Relaxed structures: MgY2CoC

The amount of Pd in MgY2CoC was varied, by putting it in place of one Co atom in cells of 30 and 20 atoms. In each cell the atoms and the lattice relaxed.

MgY2CoC (P4/mmm), relaxed in PBEsol (our DFT code):
{"group": "P4/mmm", "cell": {"a": 5.014, "c": 3.64}, "sites": [["C", "1d", 0.5, 0.5, 0.5], ["Co", "1c", 0.5, 0.5, 0], ["Mg", "1a", 0, 0, 0], ["Y", "2e", 0, 0.5, 0.5]]}

MgY2CoC (P4/mmm), relaxed in vdW-DF3-opt2 (Quantum ESPRESSO):
{"group": "P4/mmm", "cell": {"a": 5.037, "c": 3.65}, "sites": [["C", "1d", 0.5, 0.5, 0.5], ["Co", "1c", 0.5, 0.5, 0], ["Mg", "1a", 0, 0, 0], ["Y", "2e", 0, 0.5, 0.5]]}

MgY2CoC (P4/mmm), relaxed in HSE06 (our DFT code):
{"group": "P4/mmm", "cell": {"a": 5.068, "c": 3.633}, "sites": [["C", "1d", 0.5, 0.5, 0.5], ["Co", "1c", 0.5, 0.5, 0], ["Mg", "1a", 0, 0, 0], ["Y", "2e", 0, 0.5, 0.5]]}

MgY2CoC (P4/mmm), relaxed in HISS (our DFT code):
{"group": "P4/mmm", "cell": {"a": 5.069, "c": 3.616}, "sites": [["C", "1d", 0.5, 0.5, 0.5], ["Co", "1c", 0.5, 0.5, 0], ["Mg", "1a", 0, 0, 0], ["Y", "2e", 0, 0.5, 0.5]]}

Pd substituting for Co in MgY2CoC (P4/mmm), 16.7% Pd, relaxed in r2SCAN (our DFT code):
{"group": "I4/mmm", "cell": {"a": 7.177, "c": 22.275}, "sites": [["C", "4e", 0, 0, 0.091], ["C", "4e", 0, 0, 0.2534], ["C", "4e", 0, 0, 0.4176], ["Co", "2b", 0, 0, 0.5], ["Co", "4e", 0, 0, 0.1714], ["Co", "4e", 0, 0, 0.3346], ["Mg", "4c", 0, 0.5, 0], ["Mg", "8g", 0, 0.5, 0.1677], ["Pd", "2a", 0, 0, 0], ["Y", "8f", 0.25, 0.25, 0.25], ["Y", "16m", 0.2482, 0.2482, 0.4153]]}

Pd substituting for Co in MgY2CoC (P4/mmm), 16.7% Pd, relaxed in PBEsol (our DFT code):
{"group": "I4/mmm", "cell": {"a": 7.081, "c": 22.199}, "sites": [["C", "4e", 0, 0, 0.0905], ["C", "4e", 0, 0, 0.2533], ["C", "4e", 0, 0, 0.4176], ["Co", "2b", 0, 0, 0.5], ["Co", "4e", 0, 0, 0.1712], ["Co", "4e", 0, 0, 0.3346], ["Mg", "4c", 0, 0.5, 0], ["Mg", "8g", 0, 0.5, 0.1676], ["Pd", "2a", 0, 0, 0], ["Y", "8f", 0.25, 0.25, 0.25], ["Y", "16m", 0.2482, 0.2482, 0.4152]]}

Pd substituting for Co in MgY2CoC (P4/mmm), 16.7% Pd, relaxed in vdW-DF3-opt2 (Quantum ESPRESSO):
{"group": "I4/mmm", "cell": {"a": 7.112, "c": 22.282}, "sites": [["C", "4e", 0, 0, 0.091], ["C", "4e", 0, 0, 0.2535], ["C", "4e", 0, 0, 0.4177], ["Co", "2b", 0, 0, 0.5], ["Co", "4e", 0, 0, 0.1715], ["Co", "4e", 0, 0, 0.3347], ["Mg", "4c", 0, 0.5, 0], ["Mg", "8g", 0, 0.5, 0.1677], ["Pd", "2a", 0, 0, 0], ["Y", "8f", 0.25, 0.25, 0.25], ["Y", "16m", 0.2482, 0.2482, 0.4152]]}

Pd substituting for Co in MgY2CoC (P4/mmm), 16.7% Pd, relaxed in HSE06 (our DFT code):
{"group": "I4/mmm", "cell": {"a": 7.161, "c": 22.175}, "sites": [["C", "4e", 0, 0, 0.0918], ["C", "4e", 0, 0, 0.2537], ["C", "4e", 0, 0, 0.4177], ["Co", "2b", 0, 0, 0.5], ["Co", "4e", 0, 0, 0.1718], ["Co", "4e", 0, 0, 0.3348], ["Mg", "4c", 0, 0.5, 0], ["Mg", "8g", 0, 0.5, 0.1677], ["Pd", "2a", 0, 0, 0], ["Y", "8f", 0.25, 0.25, 0.25], ["Y", "16m", 0.2482, 0.2482, 0.4153]]}

Pd substituting for Co in MgY2CoC (P4/mmm), 16.7% Pd, relaxed in HISS (our DFT code):
{"group": "I4/mmm", "cell": {"a": 7.17, "c": 22.065}, "sites": [["C", "4e", 0, 0, 0.0926], ["C", "4e", 0, 0, 0.2539], ["C", "4e", 0, 0, 0.4179], ["Co", "2b", 0, 0, 0.5], ["Co", "4e", 0, 0, 0.1719], ["Co", "4e", 0, 0, 0.3351], ["Mg", "4c", 0, 0.5, 0], ["Mg", "8g", 0, 0.5, 0.1677], ["Pd", "2a", 0, 0, 0], ["Y", "8f", 0.25, 0.25, 0.25], ["Y", "16m", 0.2481, 0.2481, 0.4154]]}

Pd substituting for Co in MgY2CoC (P4/mmm), 25% Pd, relaxed in r2SCAN (our DFT code):
{"group": "I4/mmm", "cell": {"a": 10.147, "c": 7.485}, "sites": [["C", "4d", 0, 0.5, 0.25], ["C", "4e", 0, 0, 0.2349], ["Co", "2a", 0, 0, 0], ["Co", "4c", 0, 0.5, 0], ["Mg", "8h", 0.2435, 0.2435, 0.5], ["Pd", "2b", 0, 0, 0.5], ["Y", "16n", 0, 0.2526, 0.2415]]}

Pd substituting for Co in MgY2CoC (P4/mmm), 25% Pd, relaxed in PBEsol (our DFT code):
{"group": "I4/mmm", "cell": {"a": 10.013, "c": 7.454}, "sites": [["C", "4d", 0, 0.5, 0.25], ["C", "4e", 0, 0, 0.2361], ["Co", "2a", 0, 0, 0], ["Co", "4c", 0, 0.5, 0], ["Mg", "8h", 0.2434, 0.2434, 0.5], ["Pd", "2b", 0, 0, 0.5], ["Y", "16n", 0, 0.2525, 0.2412]]}

Pd substituting for Co in MgY2CoC (P4/mmm), 25% Pd, relaxed in vdW-DF3-opt2 (Quantum ESPRESSO):
{"group": "I4/mmm", "cell": {"a": 10.056, "c": 7.486}, "sites": [["C", "4d", 0, 0.5, 0.25], ["C", "4e", 0, 0, 0.2351], ["Co", "2a", 0, 0, 0], ["Co", "4c", 0, 0.5, 0], ["Mg", "8h", 0.2434, 0.2434, 0.5], ["Pd", "2b", 0, 0, 0.5], ["Y", "16n", 0, 0.2525, 0.2411]]}

Pd substituting for Co in MgY2CoC (P4/mmm), 25% Pd, relaxed in HSE06 (our DFT code):
{"group": "I4/mmm", "cell": {"a": 10.128, "c": 7.45}, "sites": [["C", "4d", 0, 0.5, 0.25], ["C", "4e", 0, 0, 0.2332], ["Co", "2a", 0, 0, 0], ["Co", "4c", 0, 0.5, 0], ["Mg", "8h", 0.2422, 0.2422, 0.5], ["Pd", "2b", 0, 0, 0.5], ["Y", "16n", 0, 0.2527, 0.2405]]}

Pd substituting for Co in MgY2CoC (P4/mmm), 25% Pd, relaxed in HISS (our DFT code):
{"group": "I4/mmm", "cell": {"a": 10.137, "c": 7.421}, "sites": [["C", "4d", 0, 0.5, 0.25], ["C", "4e", 0, 0, 0.2317], ["Co", "2a", 0, 0, 0], ["Co", "4c", 0, 0.5, 0], ["Mg", "8h", 0.2417, 0.2417, 0.5], ["Pd", "2b", 0, 0, 0.5], ["Y", "16n", 0, 0.2526, 0.2406]]}
